Relaxed structures: PuGa

The crystal structure of PuGa was changed from I4/mmm to P4/mmm, CsCl type or CuPt type. The composition was held, and the atoms and the lattice relaxed within each structure's symmetry.

PuGa (I4/mmm), spin-polarized, relaxed in PBEsol (VASP):
{"group": "I4/mmm", "cell": {"a": 6.185, "c": 8.465}, "sites": [["Ga", "8h", 0.2131, 0.2131, 0], ["Pu", "4d", 0, 0.5, 0.25], ["Pu", "4e", 0, 0, 0.296]]}

PuGa (I4/mmm), spin-polarized, relaxed in r2SCAN (our DFT code):
{"group": "I4/mmm", "cell": {"a": 6.442, "c": 8.547}, "sites": [["Ga", "8h", 0.2052, 0.2052, 0], ["Pu", "4d", 0, 0.5, 0.25], ["Pu", "4e", 0, 0, 0.3008]]}

PuGa (P4/mmm), spin-polarized, not the ground state, unstable to distortion according to a learned potential, relaxed in PBEsol (VASP):
{"group": "P4/mmm", "cell": {"a": 2.987, "c": 4.43}, "sites": [["Ga", "1a", 0, 0, 0], ["Pu", "1d", 0.5, 0.5, 0.5]]}

PuGa (P4/mmm), spin-polarized, not the ground state, unstable to distortion according to a learned potential, relaxed in LDA (our DFT code):
{"group": "P4/mmm", "cell": {"a": 2.892, "c": 4.457}, "sites": [["Ga", "1a", 0, 0, 0], ["Pu", "1d", 0.5, 0.5, 0.5]]}

PuGa (Pm-3m), spin-polarized, unstable to distortion according to a learned potential, relaxed in LDA (our DFT code):
{"group": "Pm-3m", "cell": {"a": 3.448}, "sites": [["Ga", "1b", 0.5, 0.5, 0.5], ["Pu", "1a", 0, 0, 0]]}

PuGa (Pm-3m), spin-polarized, unstable to distortion according to a learned potential, relaxed in r2SCAN (our DFT code):
{"group": "Pm-3m", "cell": {"a": 3.574}, "sites": [["Ga", "1b", 0.5, 0.5, 0.5], ["Pu", "1a", 0, 0, 0]]}

PuGa (R-3m), spin-polarized, not the ground state, unstable to distortion according to a learned potential, relaxed in LDA (our DFT code) (doubtful):
{"group": "R-3m", "cell": {"a": 2.636, "c": 15.752}, "sites": [["Ga", "3b", 0, 0, 0.5], ["Pu", "3a", 0, 0, 0]]}
